NbNi2Si (Fm-3m)

NbNi2Si was built from NbCo2Sn (Fm-3m) by replacing Sn by Si, then replacing Co by Ni.

How was it computed?
r2SCAN: meta-GGA DFT (VASP), gave the structure
HSE06: hybrid DFT (VASP), relaxed for itself
PBEsol: plane-wave DFT (VASP), relaxed for itself

Computing times, on virtual CPUs of a shared AMD EPYC server
Method | k-points | One run
r2SCAN (VASP) | 10×10×10 | not given
PBEsol (VASP) | 10×10×10 | not given
rSCAN (GPAW) | 10×10×10 | 2 min on 4 CPUs
HSE03 (VASP) | 8×8×8 | not given
HSE06 (VASP) | 8×8×8 | not given
RPA@PBEsol (VASP) | n/a | not given
PBEsol+DMFT (w2dynamics) | 18×18×18 | not given
One run is the wall time to compute the 4-atom cell from scratch, at fixed geometry with those k-points, plus any analysis of its bands, orbitals and charges, which differs between methods. HSE03 (VASP) takes its exact exchange from every second k-point along each axis. HSE06 (VASP) takes its exact exchange from every second k-point along each axis. The RPA's time for a cell covers about twenty starts of its program, on the primitive cell and several k-meshes, which count as one run. DMFT's k-points and times are for primitive cells, which can have fewer atoms, and one run covers its bands and all the iterations of its loop.

A machine-learned potential finds that this structure, once disturbed, distorts and gains at least 154 meV per atom. The properties listed below are for a state with no moment on Ni. Optical values are for the mean permittivity over polarisations, from direct transitions, broadened by 0.1 eV or more, and lack excitons, local fields and phonons. They have a k-mesh of their own (24×24×24), which can leave them a few per cent off. Free electrons have Gaussian fillings of 0.2 eV here, and an assumed damping of 0.1 eV. In tests on known metals, the reflectance of orange or red light was typically 5 points off, but up to 30 in coloured ones such as copper and gold. In tests on known crystals, the index and extinction at 193 nm were typically 0.1 off, and at times 0.6. HSE06 tends to make a metal's bands too wide and its moments too large, so a GGA is often nearer to measurement.

What does the calculation predict?
Property | r2SCAN | HSE06 | PBEsol
Formation energy (eV/atom) | −0.367 | −0.429 | −0.415
Volume per atom (Å³) | 12.58 | 12.51 | 12.45
Reflectance at 589 nm (%) | 41.7 | n/a | 41.6
Refractive index at 589 nm | 3.74 | n/a | 3.81
Extinction coefficient at 193 nm | 2.10 | n/a | 2.17

It has no band gap in r2SCAN, and the states at the Fermi level are mainly Ni d and Nb d. It has none in HSE03 or HSE06 either. VdW-DF2 in the program VASP disagrees on the formation energy, giving −0.181 eV/atom. Dynamical mean-field theory (PBEsol+DMFT in w2dynamics; U = 3 eV and J = 0.48 eV on Nb d; U = 8.5 eV and J = 0.93 eV on Ni d) describes the paramagnet at 600 K. Such results depend on U and J. The paramagnet is a Fermi liquid. It has a mass enhancement of 1.2 and no large unscreened d moment.

What is known of its stability?
At 0 K, PBEsol finds almost no stiffness against one strain, though LDA in the program GPAW finds no imaginary vibration at the zone centre. The RPA's numerical error is about 5 meV per atom in a crystal with a clear gap and 15 in one without (40 in a magnetic metal), or at times three times that, so it doesn't resolve smaller differences. Its formation energies count from magnetic elements whose own energies can be 0.1 to 0.2 eV per atom off. In RPA@PBEsol (VASP), at the r2SCAN geometry and so with some strain energy, this crystal's formation energy from the elements is −0.303 eV/atom.

Where are the atoms?
data_NbNi2Si
_symmetry_space_group_name_H-M 'Fm-3m'
_symmetry_Int_Tables_number 225
_cell_length_a 5.86
_cell_length_b 5.86
_cell_length_c 5.86
_cell_angle_alpha 90
_cell_angle_beta 90
_cell_angle_gamma 90
loop_
_atom_site_label
_atom_site_fract_x
_atom_site_fract_y
_atom_site_fract_z
Ni1 0.25 0.25 0.25
Nb1 0 0 0
Si1 0 0 0.5